Relaxed structures: NbB

Biaxial strain was applied to NbB in the (001) plane. Positive strain is tensile. The atoms and the rest of the lattice relaxed, so that the only stress is the imposed one.

NbB (Cmcm), relaxed in AM05 (VASP):
{"group": "Cmcm", "cell": {"a": 3.27, "b": 8.674, "c": 3.149}, "sites": [["B", "4c", 0, 0.4411, 0.75], ["Nb", "4c", 0, 0.1454, 0.75]]}

NbB (Cmcm), relaxed in r2SCAN+D3(BJ) (our DFT code):
{"group": "Cmcm", "cell": {"a": 3.284, "b": 8.705, "c": 3.154}, "sites": [["B", "4c", 0, 0.4415, 0.75], ["Nb", "4c", 0, 0.1454, 0.75]]}

NbB (Cmcm), relaxed in optB88-vdW (SIESTA):
{"group": "Cmcm", "cell": {"a": 3.309, "b": 8.758, "c": 3.182}, "sites": [["B", "4c", 0, 0.4406, 0.75], ["Nb", "4c", 0, 0.1458, 0.75]]}

NbB (Cmcm), -1.6% biaxial strain in the (001) plane, relaxed in r2SCAN (our DFT code):
{"group": "Cmcm", "cell": {"a": 3.246, "b": 8.604, "c": 3.194}, "sites": [["B", "4c", 0, 0.4405, 0.75], ["Nb", "4c", 0, 0.1456, 0.75]]}

NbB (Cmcm), -1.6% biaxial strain in the (001) plane, relaxed in PBEsol (our DFT code):
{"group": "Cmcm", "cell": {"a": 3.225, "b": 8.55, "c": 3.18}, "sites": [["B", "4c", 0, 0.4402, 0.75], ["Nb", "4c", 0, 0.1457, 0.75]]}

NbB (Cmcm), -1.6% biaxial strain in the (001) plane, relaxed in AM05 (VASP):
{"group": "Cmcm", "cell": {"a": 3.217, "b": 8.535, "c": 3.176}, "sites": [["B", "4c", 0, 0.4401, 0.75], ["Nb", "4c", 0, 0.1457, 0.75]]}

NbB (Cmcm), -1.6% biaxial strain in the (001) plane, relaxed in r2SCAN+D3(BJ) (our DFT code):
{"group": "Cmcm", "cell": {"a": 3.231, "b": 8.566, "c": 3.18}, "sites": [["B", "4c", 0, 0.4404, 0.75], ["Nb", "4c", 0, 0.1457, 0.75]]}

NbB (Cmcm), -1.6% biaxial strain in the (001) plane, relaxed in OFR2 (VASP):
{"group": "Cmcm", "cell": {"a": 3.233, "b": 8.563, "c": 3.191}, "sites": [["B", "4c", 0, 0.4394, 0.75], ["Nb", "4c", 0, 0.1458, 0.75]]}

NbB (Cmcm), -1.6% biaxial strain in the (001) plane, relaxed in HSE06 (our DFT code):
{"group": "Cmcm", "cell": {"a": 3.23, "b": 8.556, "c": 3.183}, "sites": [["B", "4c", 0, 0.4397, 0.75], ["Nb", "4c", 0, 0.1456, 0.75]]}

NbB (Cmcm), -0.8% biaxial strain in the (001) plane, relaxed in r2SCAN (our DFT code):
{"group": "Cmcm", "cell": {"a": 3.272, "b": 8.674, "c": 3.18}, "sites": [["B", "4c", 0, 0.441, 0.75], ["Nb", "4c", 0, 0.1455, 0.75]]}

NbB (Cmcm), -0.8% biaxial strain in the (001) plane, relaxed in PBEsol (our DFT code):
{"group": "Cmcm", "cell": {"a": 3.251, "b": 8.619, "c": 3.166}, "sites": [["B", "4c", 0, 0.4407, 0.75], ["Nb", "4c", 0, 0.1456, 0.75]]}

NbB (Cmcm), -0.8% biaxial strain in the (001) plane, relaxed in AM05 (VASP):
{"group": "Cmcm", "cell": {"a": 3.244, "b": 8.604, "c": 3.163}, "sites": [["B", "4c", 0, 0.4406, 0.75], ["Nb", "4c", 0, 0.1456, 0.75]]}

NbB (Cmcm), -0.8% biaxial strain in the (001) plane, relaxed in r2SCAN+D3(BJ) (our DFT code):
{"group": "Cmcm", "cell": {"a": 3.258, "b": 8.636, "c": 3.167}, "sites": [["B", "4c", 0, 0.4409, 0.75], ["Nb", "4c", 0, 0.1456, 0.75]]}

NbB (Cmcm), -0.8% biaxial strain in the (001) plane, relaxed in OFR2 (VASP):
{"group": "Cmcm", "cell": {"a": 3.259, "b": 8.633, "c": 3.177}, "sites": [["B", "4c", 0, 0.4399, 0.75], ["Nb", "4c", 0, 0.1457, 0.75]]}

NbB (Cmcm), -0.8% biaxial strain in the (001) plane, relaxed in HSE06 (our DFT code):
{"group": "Cmcm", "cell": {"a": 3.256, "b": 8.626, "c": 3.169}, "sites": [["B", "4c", 0, 0.4404, 0.75], ["Nb", "4c", 0, 0.1455, 0.75]]}

NbB (Cmcm), +0.8% biaxial strain in the (001) plane, relaxed in r2SCAN (our DFT code):
{"group": "Cmcm", "cell": {"a": 3.325, "b": 8.814, "c": 3.154}, "sites": [["B", "4c", 0, 0.4424, 0.75], ["Nb", "4c", 0, 0.145, 0.75]]}

NbB (Cmcm), +0.8% biaxial strain in the (001) plane, relaxed in PBEsol (our DFT code):
{"group": "Cmcm", "cell": {"a": 3.304, "b": 8.758, "c": 3.139}, "sites": [["B", "4c", 0, 0.4419, 0.75], ["Nb", "4c", 0, 0.1452, 0.75]]}

NbB (Cmcm), +0.8% biaxial strain in the (001) plane, relaxed in AM05 (VASP):
{"group": "Cmcm", "cell": {"a": 3.296, "b": 8.743, "c": 3.136}, "sites": [["B", "4c", 0, 0.4417, 0.75], ["Nb", "4c", 0, 0.1452, 0.75]]}

NbB (Cmcm), +0.8% biaxial strain in the (001) plane, relaxed in r2SCAN+D3(BJ) (our DFT code):
{"group": "Cmcm", "cell": {"a": 3.31, "b": 8.775, "c": 3.141}, "sites": [["B", "4c", 0, 0.4422, 0.75], ["Nb", "4c", 0, 0.1452, 0.75]]}

NbB (Cmcm), +0.8% biaxial strain in the (001) plane, relaxed in OFR2 (VASP):
{"group": "Cmcm", "cell": {"a": 3.312, "b": 8.772, "c": 3.15}, "sites": [["B", "4c", 0, 0.4411, 0.75], ["Nb", "4c", 0, 0.1453, 0.75]]}

NbB (Cmcm), +0.8% biaxial strain in the (001) plane, relaxed in HSE06 (our DFT code):
{"group": "Cmcm", "cell": {"a": 3.309, "b": 8.765, "c": 3.144}, "sites": [["B", "4c", 0, 0.4417, 0.75], ["Nb", "4c", 0, 0.1452, 0.75]]}

NbB (Cmcm), +1.6% biaxial strain in the (001) plane, relaxed in r2SCAN (our DFT code):
{"group": "Cmcm", "cell": {"a": 3.351, "b": 8.884, "c": 3.141}, "sites": [["B", "4c", 0, 0.4431, 0.75], ["Nb", "4c", 0, 0.1448, 0.75]]}

NbB (Cmcm), +1.6% biaxial strain in the (001) plane, relaxed in PBEsol (our DFT code):
{"group": "Cmcm", "cell": {"a": 3.33, "b": 8.828, "c": 3.126}, "sites": [["B", "4c", 0, 0.4426, 0.75], ["Nb", "4c", 0, 0.145, 0.75]]}

NbB (Cmcm), +1.6% biaxial strain in the (001) plane, relaxed in AM05 (VASP):
{"group": "Cmcm", "cell": {"a": 3.322, "b": 8.813, "c": 3.124}, "sites": [["B", "4c", 0, 0.4423, 0.75], ["Nb", "4c", 0, 0.1449, 0.75]]}

NbB (Cmcm), +1.6% biaxial strain in the (001) plane, relaxed in r2SCAN+D3(BJ) (our DFT code):
{"group": "Cmcm", "cell": {"a": 3.336, "b": 8.844, "c": 3.129}, "sites": [["B", "4c", 0, 0.4429, 0.75], ["Nb", "4c", 0, 0.145, 0.75]]}

NbB (Cmcm), +1.6% biaxial strain in the (001) plane, relaxed in OFR2 (VASP):
{"group": "Cmcm", "cell": {"a": 3.338, "b": 8.842, "c": 3.137}, "sites": [["B", "4c", 0, 0.4417, 0.75], ["Nb", "4c", 0, 0.1451, 0.75]]}

NbB (Cmcm), +1.6% biaxial strain in the (001) plane, relaxed in HSE06 (our DFT code):
{"group": "Cmcm", "cell": {"a": 3.335, "b": 8.834, "c": 3.131}, "sites": [["B", "4c", 0, 0.4424, 0.75], ["Nb", "4c", 0, 0.145, 0.75]]}

NbB (Cmcm), +1.6% biaxial strain in the (001) plane, relaxed in optB88-vdW (SIESTA):
{"group": "Cmcm", "cell": {"a": 3.362, "b": 8.898, "c": 3.155}, "sites": [["B", "4c", 0, 0.442, 0.75], ["Nb", "4c", 0, 0.1454, 0.75]]}

NbB (Cmcm), +1.6% biaxial strain in the (001) plane, other dimensions held, relaxed in r2SCAN (our DFT code):
{"group": "Cmcm", "cell": {"a": 3.351, "b": 8.884, "c": 3.167}, "sites": [["B", "4c", 0, 0.4428, 0.75], ["Nb", "4c", 0, 0.1447, 0.75]]}

NbB (Cmcm), +1.6% biaxial strain in the (001) plane, other dimensions held, relaxed in PBEsol (our DFT code):
{"group": "Cmcm", "cell": {"a": 3.33, "b": 8.828, "c": 3.152}, "sites": [["B", "4c", 0, 0.4423, 0.75], ["Nb", "4c", 0, 0.1449, 0.75]]}

NbB (Cmcm), +1.6% biaxial strain in the (001) plane, other dimensions held, relaxed in AM05 (VASP):
{"group": "Cmcm", "cell": {"a": 3.322, "b": 8.813, "c": 3.149}, "sites": [["B", "4c", 0, 0.4421, 0.75], ["Nb", "4c", 0, 0.1449, 0.75]]}

NbB (Cmcm), +1.6% biaxial strain in the (001) plane, other dimensions held, relaxed in r2SCAN+D3(BJ) (our DFT code):
{"group": "Cmcm", "cell": {"a": 3.336, "b": 8.844, "c": 3.154}, "sites": [["B", "4c", 0, 0.4426, 0.75], ["Nb", "4c", 0, 0.1449, 0.75]]}

NbB (Cmcm), +1.6% biaxial strain in the (001) plane, other dimensions held, relaxed in OFR2 (VASP):
{"group": "Cmcm", "cell": {"a": 3.338, "b": 8.842, "c": 3.163}, "sites": [["B", "4c", 0, 0.4414, 0.75], ["Nb", "4c", 0, 0.1451, 0.75]]}

NbB (Cmcm), +1.6% biaxial strain in the (001) plane, other dimensions held, relaxed in HSE06 (our DFT code):
{"group": "Cmcm", "cell": {"a": 3.335, "b": 8.834, "c": 3.156}, "sites": [["B", "4c", 0, 0.4421, 0.75], ["Nb", "4c", 0, 0.1449, 0.75]]}
